Relaxed structures: WSe2

The crystal structure of WSe2 was changed from trigonal prismatic (2H) to octahedral (1T) or pyrite. The composition was held, and the atoms and the lattice relaxed within each structure's symmetry.

WSe2 (P-3m1), unstable to distortion according to a learned potential, relaxed in rev-vdW-DF2 (VASP):
{"group": "P-3m1", "cell": {"a": 3.292, "c": 6.565}, "sites": [["Se", "2d", "1/3", "2/3", 0.2618], ["W", "1a", 0, 0, 0]]}

WSe2 (Pa-3), unstable to distortion according to a learned potential, relaxed in rev-vdW-DF2 (VASP):
{"group": "Pa-3", "cell": {"a": 6.211}, "sites": [["Se", "8c", 0.1401, 0.6401, 0.8599], ["W", "4a", 0, 0, 0]]}
